Relaxed structures: HgS

The amount of As in HgS was varied, by putting it in place of one Hg atom in cells of 24 and 12 atoms. In each cell the atoms and the lattice relaxed.

As substituting for Hg in HgS (P3221), 8.33% As, relaxed in r2SCAN+rVV10:
24
Lattice="4.1024 -7.3477 -0.2858 4.1024 7.3477 0.2858 0 0.3642 9.6553" pbc="T T T"
Hg 5.541 -4.644 -0.108
Hg 3.584 -0.955 0.052
Hg 5.577 2.798 0.123
S 4.101 -3.74 1.557
S 2.074 0.061 1.609
S 6.111 0.061 1.609
S 4.101 3.862 1.661
Hg 5.577 -2.677 3.096
Hg 3.584 1.076 3.167
Hg 7.599 0.949 3.305
Hg 5.541 4.765 3.326
S 3.131 -1.844 4.549
S 5.065 1.968 4.817
S 4.906 -5.671 4.868
S 3.038 5.585 4.924
Hg 3.132 -3.465 6.261
As 1.922 0.243 6.437
Hg 5.21 0.243 6.437
Hg 3.132 3.951 6.612
S 3.038 -5.1 7.949
S 4.906 6.156 8.006
S 5.065 -1.483 8.057
S 3.131 2.33 8.325
Hg 7.599 -0.463 9.568

As substituting for Hg in HgS (P3221), 8.33% As, relaxed in rVV10:
24
Lattice="4.1812 -7.3868 -0.2318 4.1812 7.3868 0.2318 0 0.29 9.7928" pbc="T T T"
Hg 5.595 -4.712 -0.069
Hg 3.656 -1.001 0.059
Hg 5.655 2.735 0.1
S 4.132 -3.754 1.628
S 2.081 0.048 1.632
S 6.201 0.048 1.632
S 4.132 3.851 1.636
Hg 5.655 -2.638 3.164
Hg 3.656 1.097 3.206
Hg 7.758 0.981 3.348
Hg 5.595 4.809 3.333
S 3.132 -1.825 4.665
S 7.277 -1.762 4.746
S 5.192 1.986 4.903
S 0.899 1.68 5.237
Hg 3.196 -3.519 6.396
As 2.041 0.193 6.529
Hg 5.404 0.193 6.529
Hg 3.196 3.906 6.661
S 0.899 -1.293 7.82
S 5.192 -1.6 8.154
S 7.277 2.148 8.311
S 3.132 2.212 8.392
Hg 7.758 -0.594 9.709

As substituting for Hg in HgS (P3221), 16.7% As, relaxed in r2SCAN+rVV10:
12
Lattice="2.0666 -3.6918 0.1716 2.0666 3.6918 -0.1716 0 -0.9028 18.643" pbc="T T T"
Hg 3.472 -0.688 0.089
S 2.013 0.454 1.622
Hg 1.527 -2.285 3.307
S 3.073 -1.366 4.901
As 1.598 -0.301 6.214
S 3.073 0.764 7.528
Hg 1.527 1.683 9.122
S 2.013 -1.056 10.807
Hg 3.472 0.086 12.34
S 0.975 0.947 13.865
Hg 1.08 -0.752 15.536
S 0.975 -2.452 17.206

As substituting for Hg in HgS (P3221), 16.7% As, relaxed in rVV10:
12
Lattice="2.1097 -3.7019 0.1645 2.1097 3.7019 -0.1645 0 -0.8506 19.0495" pbc="T T T"
Hg 3.524 -0.782 0.06
S 2.042 0.389 1.655
Hg 1.558 -2.269 3.314
S 3.112 -1.394 5.025
As 1.605 -0.284 6.35
S 3.112 0.827 7.675
Hg 1.558 1.702 9.385
S 2.042 -0.956 11.045
Hg 3.524 0.215 12.639
S 1.027 1.051 14.177
Hg 1.186 -0.709 15.875
S 1.027 -2.469 17.572
